Relaxed structures: MgCdHg3S5

Films of MgCdHg3S5 with (100) faces were cut to different thicknesses. Each has the bulk's composition, and bare surfaces. Indices refer to the conventional cell of the ordered crystal (Imm2). On the tetragonal axes of the simpler crystal in which Mg and Cd aren't told apart, (100) is of the type {100}. The in-plane lattice was held at the bulk's, and all atoms relaxed.

MgCdHg3S5 (Imm2), relaxed in r2SCAN:
{"group": "Imm2", "cell": {"a": 4.16, "b": 4.16, "c": 29.102}, "sites": [["Cd", "2b", 0, 0.5, 0.6987], ["Hg", "2b", 0, 0.5, 0.0969], ["Hg", "2b", 0, 0.5, 0.3006], ["Hg", "2b", 0, 0.5, 0.9036], ["Mg", "2b", 0, 0.5, 0.5002], ["S", "2a", 0, 0, 0.0452], ["S", "2a", 0, 0, 0.249], ["S", "2a", 0, 0, 0.4553], ["S", "2a", 0, 0, 0.6485], ["S", "2a", 0, 0, 0.852]]}

MgCdHg3S5 (Imm2), relaxed in r2SCAN+D4:
{"group": "Imm2", "cell": {"a": 4.146, "b": 4.146, "c": 28.976}, "sites": [["Cd", "2a", 0, 0, 0.6987], ["Hg", "2a", 0, 0, 0.0968], ["Hg", "2a", 0, 0, 0.3006], ["Hg", "2a", 0, 0, 0.9036], ["Mg", "2a", 0, 0, 0.5002], ["S", "2b", 0, 0.5, 0.0451], ["S", "2b", 0, 0.5, 0.249], ["S", "2b", 0, 0.5, 0.4553], ["S", "2b", 0, 0.5, 0.6485], ["S", "2b", 0, 0.5, 0.8521]]}

The (100) surface of MgCdHg3S5 (Imm2), 4.1 Å film, relaxed in r2SCAN:
20
Lattice="4.1602 0 0 0 29.102 0 0 0 15.0674" pbc="T T F"
S 0 1.22 6.014
S 0 24.51 6.231
S 0 18.511 6.333
S 0 7.031 6.401
S 0 13.128 6.668
Mg 2.08 0.334 6.796
Cd 2.08 23.5 7.119
Hg 2.08 5.94 7.246
Hg 2.08 17.51 7.306
Hg 2.08 11.999 7.448
Hg 0 26.55 7.62
Hg 0 2.959 7.761
Hg 0 20.491 7.822
Cd 0 8.949 7.949
Mg 0 14.885 8.272
S 2.08 27.679 8.399
S 2.08 3.96 8.735
S 2.08 21.582 8.666
S 2.08 9.959 8.837
S 2.08 15.771 9.053

The (100) surface of MgCdHg3S5 (Imm2), 4.1 Å film, relaxed in PBEsol:
20
Lattice="4.1343 0 0 0 28.8032 0 0 0 15.0674" pbc="T T F"
S 0 1.136 6.007
S 0 24.365 6.283
S 0 18.251 6.351
S 0 6.958 6.492
S 0 13.021 6.499
Mg 2.067 0.296 6.874
Cd 2.067 23.32 7.113
Hg 2.067 5.867 7.307
Hg 2.067 11.932 7.316
Hg 2.067 17.268 7.325
Hg 0 2.867 7.742
Hg 0 20.268 7.76
Hg 0 26.333 7.751
Cd 0 8.918 7.954
Mg 0 14.697 8.193
S 2.067 21.359 8.576
S 2.067 27.422 8.568
S 2.067 3.85 8.717
S 2.067 9.964 8.784
S 2.067 15.538 9.06

The (100) surface of MgCdHg3S5 (Imm2), 6.2 Å film, relaxed in r2SCAN:
30
Lattice="4.1602 0 0 0 29.102 0 0 0 17.1347" pbc="T T F"
S 0 1.212 6.298
S 0 18.94 6.329
S 0 24.828 6.312
S 0 7.143 6.373
S 0 13.185 6.455
Mg 2.08 0.165 6.776
Cd 2.08 23.623 6.846
Hg 2.08 5.917 6.919
Hg 2.08 17.723 6.889
Hg 2.08 11.949 6.954
Hg 0 2.393 8.567
S 2.08 3.988 8.567
Cd 0 8.46 8.567
S 2.08 9.977 8.567
Mg 0 14.452 8.567
S 2.08 15.811 8.567
Hg 0 20.21 8.567
S 2.08 21.786 8.567
Hg 0 26.073 8.567
S 2.08 27.632 8.567
Hg 2.08 5.917 10.216
Hg 2.08 11.949 10.181
Hg 2.08 17.723 10.246
Cd 2.08 23.623 10.289
Mg 2.08 0.165 10.359
S 0 13.185 10.68
S 0 1.212 10.837
S 0 7.143 10.762
S 0 18.94 10.806
S 0 24.828 10.822

The (100) surface of MgCdHg3S5 (Imm2), 6.2 Å film, relaxed in PBEsol:
30
Lattice="4.1343 0 0 0 28.8032 0 0 0 17.1347" pbc="T T F"
S 0 1.239 6.299
S 0 18.749 6.34
S 0 24.566 6.324
S 0 7.076 6.382
S 0 13.035 6.441
Mg 2.067 0.177 6.802
Hg 2.067 5.865 6.943
Hg 2.067 17.55 6.912
Cd 2.067 23.378 6.875
Hg 2.067 11.826 6.974
Hg 0 2.368 8.567
S 2.067 3.944 8.567
Cd 0 8.368 8.567
S 2.067 9.866 8.567
Mg 0 14.279 8.567
S 2.067 15.649 8.567
Hg 0 19.997 8.567
S 2.067 21.544 8.567
Hg 0 25.787 8.567
S 2.067 27.319 8.567
Hg 2.067 5.865 10.192
Hg 2.067 11.826 10.16
Hg 2.067 17.55 10.223
Mg 2.067 0.177 10.333
Cd 2.067 23.378 10.26
S 0 13.035 10.693
S 0 1.239 10.836
S 0 7.076 10.752
S 0 18.749 10.795
S 0 24.566 10.811

The (100) surface of MgCdHg3S5 (Imm2), 8.3 Å film, relaxed in r2SCAN:
40
Lattice="4.1602 0 0 0 29.102 0 0 0 19.2021" pbc="T T F"
S 0 7.17 6.233
S 0 1.147 6.299
S 0 13.188 6.341
S 0 18.806 6.297
S 0 24.715 6.369
Mg 2.08 0.215 7.012
Hg 2.08 6.051 7.002
Hg 2.08 12.037 7.003
Hg 2.08 17.645 7.08
Cd 2.08 23.599 7.123
Hg 0 2.787 8.172
Cd 0 8.673 8.239
Hg 0 20.318 8.265
Mg 0 14.508 8.381
Hg 0 26.178 8.403
S 2.08 10.085 8.589
S 2.08 4.183 8.664
S 2.08 15.775 8.691
S 2.08 21.737 8.768
S 2.08 27.651 8.751
S 0 7.186 10.434
S 0 1.224 10.511
S 0 13.1 10.451
S 0 18.734 10.538
S 0 24.636 10.613
Hg 2.08 11.628 10.799
Mg 2.08 29.059 10.821
Hg 2.08 5.767 10.937
Hg 2.08 17.338 11.03
Cd 2.08 23.224 10.963
Hg 0 3.094 12.122
Cd 0 9.048 12.079
Mg 0 14.766 12.19
Hg 0 20.602 12.2
Hg 0 26.588 12.199
S 2.08 10.164 12.833
S 2.08 4.255 12.905
S 2.08 15.698 12.903
S 2.08 27.739 12.861
S 2.08 21.721 12.969

The (100) surface of MgCdHg3S5 (Imm2), 8.3 Å film, relaxed in PBEsol:
40
Lattice="4.1343 0 0 0 28.8032 0 0 0 19.2021" pbc="T T F"
S 0 1.176 6.298
S 0 7.118 6.255
S 0 13.035 6.331
S 0 18.62 6.331
S 0 24.458 6.382
Mg 2.067 0.239 7.047
Hg 2.067 6.008 7.009
Hg 2.067 11.909 7.023
Hg 2.067 17.48 7.096
Cd 2.067 23.355 7.135
Hg 0 2.738 8.218
Cd 0 8.576 8.276
Hg 0 20.08 8.336
Mg 0 14.341 8.379
Hg 0 25.896 8.417
S 2.067 9.981 8.602
S 2.067 4.148 8.653
S 2.067 15.623 8.709
S 2.067 21.506 8.768
S 2.067 27.346 8.757
S 0 7.104 10.434
S 0 12.944 10.445
S 0 1.221 10.493
S 0 18.55 10.549
S 0 24.382 10.6
Hg 2.067 11.494 10.785
Mg 2.067 28.742 10.823
Hg 2.067 5.679 10.866
Cd 2.067 22.977 10.926
Hg 2.067 17.14 10.984
Hg 0 3.078 12.107
Cd 0 8.953 12.067
Mg 0 14.641 12.155
Hg 0 20.41 12.194
Hg 0 26.311 12.179
S 2.067 10.056 12.82
S 2.067 4.218 12.871
S 2.067 15.577 12.904
S 2.067 21.52 12.948
S 2.067 27.436 12.871

The (100) surface of MgCdHg3S5 (Imm2), 8.3 Å film, relaxed in r2SCAN+D4:
40
Lattice="4.146 0 0 0 28.9754 0 0 0 19.2021" pbc="T T F"
S 0 7.137 6.23
S 0 1.144 6.296
S 0 13.138 6.337
S 0 18.732 6.289
S 0 24.61 6.368
Mg 2.073 0.21 7.014
Hg 2.073 6.018 7.014
Hg 2.073 11.984 7.011
Hg 2.073 17.571 7.081
Cd 2.073 23.496 7.134
Hg 0 2.766 8.181
Cd 0 8.633 8.235
Hg 0 20.227 8.266
Mg 0 14.446 8.378
Hg 0 26.065 8.404
S 2.073 10.041 8.596
S 2.073 4.162 8.679
S 2.073 15.71 8.694
S 2.073 21.641 8.78
S 2.073 27.534 8.76
S 0 7.154 10.422
S 0 13.046 10.442
S 0 1.222 10.508
S 0 18.65 10.523
S 0 24.529 10.606
Hg 2.073 11.577 10.798
Mg 2.073 28.934 10.824
Hg 2.073 5.74 10.936
Hg 2.073 17.254 11.021
Cd 2.073 23.121 10.967
Hg 0 3.084 12.121
Cd 0 9.008 12.068
Mg 0 14.698 12.189
Hg 0 20.506 12.188
Hg 0 26.472 12.191
S 2.073 10.122 12.834
S 2.073 4.244 12.913
S 2.073 15.632 12.906
S 2.073 27.626 12.865
S 2.073 21.625 12.972
